Relaxed structures: Sc3GeTe2

Films of Sc3GeTe2 with (001) faces were cut to different thicknesses. Each has the bulk's composition, and bare surfaces. Indices refer to the conventional cell of the ordered crystal (Fddd). The in-plane lattice was held at the bulk's, and all atoms relaxed.

The (001) surface of Sc3GeTe2 (Fddd), 6.0 Å film, relaxed in r2SCAN:
12
Lattice="7.0852 0.0004 0 -2.3408 6.6874 0 0 0 17.2491" pbc="T T F"
Ge 0 0 6.538
Te 2.372 3.344 6.507
Sc 4.907 1.546 6.711
Sc -0.162 5.142 6.711
Te 3.543 0 8.625
Sc 1.087 1.533 8.625
Te -1.17 3.344 8.625
Sc 3.657 5.155 8.625
Sc 4.907 1.546 10.538
Sc -0.162 5.142 10.538
Ge 0 0 10.711
Te 2.372 3.344 10.743

The (001) surface of Sc3GeTe2 (Fddd), 6.0 Å film, relaxed in PBEsol:
12
Lattice="6.9877 0 0 -2.309 6.5952 0 0 0 17.2491" pbc="T T F"
Ge 0 0 6.53
Te 2.339 3.298 6.526
Sc 4.812 1.543 6.723
Sc -0.134 5.052 6.723
Te 3.494 0 8.625
Sc 1.072 1.511 8.625
Te -1.155 3.298 8.625
Sc 3.607 5.084 8.625
Sc 4.812 1.543 10.526
Sc -0.133 5.052 10.526
Ge 0 0 10.719
Te 2.339 3.298 10.724

The (001) surface of Sc3GeTe2 (Fddd), 18.0 Å film, relaxed in r2SCAN:
36
Lattice="7.0852 0.0004 0 -2.3408 6.6874 0 0 0 29.2789" pbc="T T F"
Ge 0 0 6.398
Te 2.372 3.344 6.382
Sc 4.881 1.505 6.715
Sc -0.136 5.183 6.715
Sc 1.066 1.495 8.397
Sc 3.678 5.192 8.397
Te -1.17 3.344 8.566
Te 3.543 0 8.687
Ge 0 0 10.534
Te 2.372 3.344 10.48
Sc 4.924 1.653 10.741
Sc -0.18 5.035 10.741
Sc 0.979 1.655 12.429
Sc 3.766 5.032 12.429
Ge -1.17 3.344 12.614
Te 3.543 0 12.698
Sc 4.875 1.878 14.639
Te 2.372 3.344 14.56
Sc -0.131 4.809 14.639
Te 0 0 14.719
Te 3.543 0 16.581
Ge -1.17 3.344 16.665
Sc 1.133 1.873 16.85
Sc 3.611 4.815 16.85
Sc 4.646 1.85 18.538
Sc 0.099 4.838 18.538
Ge 2.372 3.344 18.745
Te 0 0 18.799
Te 3.543 0 20.592
Te -1.17 3.344 20.713
Sc 1.313 1.843 20.882
Sc 3.431 4.844 20.882
Sc 4.521 1.76 22.564
Sc 0.224 4.927 22.564
Te 0 0 22.897
Ge 2.372 3.344 22.881

The (001) surface of Sc3GeTe2 (Fddd), 18.0 Å film, relaxed in PBEsol:
36
Lattice="6.9877 0 0 -2.309 6.5952 0 0 0 29.2789" pbc="T T F"
Ge 0 0 6.484
Te 2.339 3.298 6.478
Sc 4.783 1.499 6.82
Sc -0.105 5.096 6.82
Sc 1.053 1.479 8.484
Sc 3.626 5.116 8.484
Te -1.155 3.298 8.659
Te 3.494 0 8.788
Te 2.339 3.298 10.517
Ge 0 0 10.585
Sc 4.84 1.633 10.79
Sc -0.161 4.963 10.79
Sc 0.98 1.629 12.469
Sc 3.699 4.966 12.469
Ge -1.155 3.298 12.642
Te 3.494 0 12.736
Sc 4.8 1.841 14.639
Te 2.339 3.298 14.55
Sc -0.121 4.754 14.639
Te 0 0 14.729
Te 3.494 0 16.542
Ge -1.155 3.298 16.636
Sc 1.125 1.835 16.81
Sc 3.553 4.76 16.81
Sc 4.59 1.81 18.489
Sc 0.089 4.785 18.489
Ge 2.339 3.298 18.694
Te 0 0 18.762
Te 3.494 0 20.491
Te -1.155 3.298 20.62
Sc 1.291 1.815 20.795
Sc 3.387 4.78 20.795
Sc 4.483 1.712 22.458
Sc 0.196 4.883 22.458
Te 0 0 22.801
Ge 2.339 3.298 22.795
